Relaxed structures: NbWS4

In NbWS4, one Nb atom in 6 (site 1 of 2) was replaced by V or Ta. All runs used one cell of 36 atoms, in which the atoms and the lattice relaxed.

NbWS4 (Cm), relaxed in r2SCAN+D3(BJ):
{"group": "Cm", "cell": {"a": 5.624, "b": 3.247, "c": 24.399, "beta": 94.41}, "sites": [["Nb", "2a", 0.2498, 0, 0.7494], ["Nb", "2a", 0.4998, 0.5, 0.9998], ["S", "2a", 0.1448, 0.5, 0.9347], ["S", "2a", 0.1455, 0, 0.4365], ["S", "2a", 0.1876, 0, 0.5625], ["S", "2a", 0.1882, 0.5, 0.0648], ["S", "2a", 0.3948, 0.5, 0.6842], ["S", "2a", 0.3954, 0, 0.1864], ["S", "2a", 0.4375, 0, 0.3123], ["S", "2a", 0.4381, 0.5, 0.8143], ["W", "2a", 0.2498, 0.5, 0.2494], ["W", "2a", 0.4999, 0, 0.4995]]}

NbWS4 (Cm), relaxed in rVV10:
{"group": "Cm", "cell": {"a": 5.702, "b": 3.292, "c": 24.558, "beta": 94.44}, "sites": [["Nb", "2a", 0.2497, 0, 0.7491], ["Nb", "2a", 0.5, 0.5, 0], ["S", "2a", 0.1448, 0.5, 0.9345], ["S", "2a", 0.1452, 0, 0.4358], ["S", "2a", 0.1877, 0, 0.5628], ["S", "2a", 0.1885, 0.5, 0.0655], ["S", "2a", 0.3945, 0.5, 0.6834], ["S", "2a", 0.3953, 0, 0.1861], ["S", "2a", 0.4378, 0, 0.3132], ["S", "2a", 0.4382, 0.5, 0.8144], ["W", "2a", 0.2499, 0.5, 0.2497], ["W", "2a", 0.4998, 0, 0.4993]]}

NbWS4 (Cm), relaxed in HSE06+D3(BJ):
{"group": "Cm", "cell": {"a": 5.532, "b": 3.194, "c": 23.441, "beta": 94.51}, "sites": [["Nb", "2a", 0.0001, 0, 0.0001], ["Nb", "2a", 0.2501, 0.5, 0.2505], ["S", "2a", 0.0609, 0, 0.183], ["S", "2a", 0.0617, 0.5, 0.6852], ["S", "2a", 0.1055, 0.5, 0.8164], ["S", "2a", 0.106, 0, 0.3182], ["S", "2a", 0.311, 0, 0.9326], ["S", "2a", 0.3116, 0.5, 0.435], ["S", "2a", 0.3553, 0.5, 0.5661], ["S", "2a", 0.356, 0, 0.0677], ["W", "2a", 0.0001, 0.5, 0.5005], ["W", "2a", 0.2503, 0, 0.7507]]}

V substituting for Nb (site 1 of 2) in NbWS4 (Cm), 1 in 6, spin-polarized, relaxed in r2SCAN+D3(BJ):
36
Lattice="0 5.6101 -0.0006 -4.8585 2.8051 -0.0003 0 -1.8724 24.4197" pbc="T T T"
S -1.62 0.935 1.58
S -3.239 3.74 1.58
S 0 3.74 1.58
S -3.239 1.869 4.56
S 0 1.869 4.56
S -1.62 4.674 4.56
W -1.62 0.934 6.096
W -3.239 3.739 6.095
W 0 3.739 6.095
S -3.239 1.869 7.63
S 0 1.869 7.63
S -1.62 4.674 7.63
S 0 -0.001 10.662
S -1.62 2.804 10.663
S -3.239 5.609 10.662
W -3.239 1.869 12.198
W 0 1.869 12.198
W -1.62 4.674 12.197
S 0 -0.001 13.731
S -1.62 2.804 13.733
S -3.239 5.609 13.733
S -1.578 0.909 16.746
S -3.28 3.714 16.745
S 0 3.786 16.745
V 0 -0.001 18.295
Nb -1.619 2.803 18.299
Nb -3.239 5.608 18.299
S -1.578 0.909 19.842
S -3.281 3.714 19.842
S 0 3.787 19.842
S -3.238 1.867 22.822
S 0 1.868 22.822
S -1.621 4.672 22.821
Nb 0 -1.872 24.411
Nb -1.619 0.932 24.411
Nb -3.24 3.737 24.411

V substituting for Nb (site 1 of 2) in NbWS4 (Cm), 1 in 6, spin-polarized, relaxed in rVV10:
36
Lattice="0 5.6839 -0.0002 -4.9224 2.8419 -0.0001 0 -1.8956 24.4798" pbc="T T T"
S -1.641 0.947 1.596
S -3.282 3.789 1.595
S 0 3.789 1.595
S -3.282 1.894 4.55
S 0 1.894 4.55
S -1.641 4.736 4.55
W -1.641 0.947 6.11
W -3.282 3.789 6.11
W 0 3.789 6.11
S -3.282 1.895 7.669
S 0 1.895 7.669
S -1.641 4.737 7.668
S 0 0 10.673
S -1.641 2.841 10.674
S -3.282 5.683 10.674
W -3.282 1.894 12.233
W 0 1.894 12.233
W -1.641 4.736 12.233
S 0 0 13.791
S -1.641 2.842 13.793
S -3.282 5.684 13.793
S -1.593 0.919 16.773
S -3.329 3.761 16.773
S 0 3.844 16.773
V 0 -0.001 18.338
Nb -1.641 2.841 18.344
Nb -3.282 5.683 18.343
S -1.592 0.918 19.9
S -3.33 3.76 19.9
S 0 3.845 19.9
S -3.281 1.893 22.861
S 0 1.894 22.861
S -1.642 4.735 22.861
Nb -1.641 0.946 24.468
Nb -3.281 3.788 24.468
Nb 0 3.788 24.468

V substituting for Nb (site 1 of 2) in NbWS4 (Cm), 1 in 6, spin-polarized, relaxed in HSE06+D3(BJ):
36
Lattice="0 5.5246 -0.0003 -4.7844 2.7623 -0.0002 0 -1.8431 23.5248" pbc="T T T"
Nb 0 0 0.003
Nb -1.594 2.761 0.003
Nb -3.19 5.524 0.003
S -1.596 0.92 1.585
S -3.189 3.682 1.585
S 0 3.684 1.585
S -3.19 1.841 4.336
S 0 1.841 4.336
S -1.595 4.603 4.335
W -1.595 0.92 5.871
W -3.19 3.682 5.871
W 0 3.682 5.871
S -3.19 1.841 7.405
S 0 1.841 7.405
S -1.595 4.603 7.405
S 0 -0.001 10.201
S -1.595 2.762 10.201
S -3.19 5.524 10.201
W -3.189 1.841 11.736
W 0 1.841 11.736
W -1.595 4.603 11.736
S 0 0 13.269
S -1.595 2.762 13.272
S -3.19 5.524 13.272
S -1.558 0.899 16.084
S -3.226 3.661 16.084
S 0 3.725 16.084
V 0 0 17.63
Nb -1.595 2.762 17.635
Nb -3.19 5.524 17.635
S -1.558 0.899 19.174
S -3.227 3.661 19.174
S 0 3.725 19.174
S -3.188 1.838 21.94
S 0 1.842 21.94
S -1.597 4.601 21.94

Ta substituting for Nb (site 1 of 2) in NbWS4 (Cm), 1 in 6, relaxed in r2SCAN+D3(BJ):
36
Lattice="0 5.6241 -0.0003 -4.8706 2.812 -0.0001 0 -1.8759 24.3401" pbc="T T T"
Nb -1.624 2.812 -0.002
Nb -3.247 5.624 -0.002
Nb 0 5.623 -0.003
S -1.623 0.937 1.579
S -3.247 3.749 1.579
S 0 3.749 1.579
S -3.247 1.874 4.535
S 0 1.874 4.535
S -1.624 4.686 4.535
W -1.624 0.937 6.068
W -3.247 3.749 6.068
W 0 3.749 6.068
S -3.247 1.874 7.599
S 0 1.874 7.599
S -1.624 4.686 7.599
S 0 0 10.623
S -1.624 2.812 10.623
S -3.247 5.624 10.623
W -3.247 1.875 12.155
W 0 1.875 12.155
W -1.624 4.687 12.155
S 0 0 13.687
S -1.624 2.812 13.687
S -3.247 5.624 13.687
S -1.617 0.933 16.659
S -3.254 3.745 16.659
S 0 3.757 16.659
Ta 0 -0.001 18.243
Nb -1.624 2.812 18.242
Nb -3.247 5.624 18.242
S -1.617 0.933 19.818
S -3.254 3.745 19.818
S 0 3.757 19.818
S -3.247 1.873 22.756
S 0 1.873 22.756
S -1.624 4.685 22.756

Ta substituting for Nb (site 1 of 2) in NbWS4 (Cm), 1 in 6, relaxed in rVV10:
36
Lattice="0 5.7011 -0.0004 -4.9374 2.8506 -0.0002 0 -1.9023 24.4965" pbc="T T T"
Nb -1.646 2.849 0.003
Nb -3.291 5.7 0.003
Nb 0 5.7 0.003
S -1.646 0.949 1.606
S -3.292 3.8 1.606
S 0 3.8 1.606
S -3.292 1.899 4.56
S 0 1.899 4.56
S -1.646 4.75 4.559
W -1.646 0.949 6.117
W -3.292 3.8 6.117
W 0 3.8 6.117
S -3.292 1.9 7.672
S 0 1.9 7.672
S -1.646 4.75 7.672
S 0 -0.001 10.671
S -1.646 2.85 10.671
S -3.292 5.7 10.67
W -3.292 1.9 12.227
W 0 1.9 12.227
W -1.646 4.75 12.227
S 0 0 13.783
S -1.646 2.85 13.783
S -3.292 5.701 13.783
S -1.639 0.946 16.745
S -3.298 3.797 16.744
S 0 3.808 16.744
Ta 0 0 18.351
Nb -1.646 2.851 18.35
Nb -3.292 5.701 18.35
S -1.64 0.947 19.948
S -3.298 3.797 19.948
S 0 3.808 19.948
S -3.292 1.897 22.896
S 0 1.897 22.896
S -1.646 4.748 22.896

Ta substituting for Nb (site 1 of 2) in NbWS4 (Cm), 1 in 6, relaxed in HSE06+D3(BJ):
36
Lattice="0 5.5331 -0.0001 -4.7918 2.7665 0 0 -1.8448 23.4004" pbc="T T T"
Nb -1.598 2.767 0.001
Nb -3.194 5.533 0.001
Nb 0 5.532 0.001
S -1.597 0.922 1.578
S -3.195 3.689 1.578
S 0 3.688 1.579
S -3.195 1.844 4.298
S 0 1.844 4.298
S -1.597 4.611 4.298
W -1.597 0.922 5.832
W -3.195 3.689 5.832
W 0 3.689 5.832
S -3.195 1.845 7.363
S 0 1.845 7.363
S -1.597 4.611 7.363
S 0 0 10.151
S -1.597 2.766 10.151
S -3.195 5.533 10.151
W -3.195 1.844 11.684
W 0 1.844 11.684
W -1.597 4.611 11.684
S 0 0 13.216
S -1.597 2.767 13.216
S -3.195 5.533 13.216
S -1.595 0.92 15.957
S -3.197 3.687 15.957
S 0 3.691 15.957
Ta 0 0 17.542
Nb -1.597 2.766 17.541
Nb -3.194 5.532 17.541
S -1.595 0.92 19.118
S -3.197 3.687 19.118
S 0 3.691 19.117
S -3.195 1.844 21.821
S 0 1.844 21.821
S -1.597 4.61 21.821
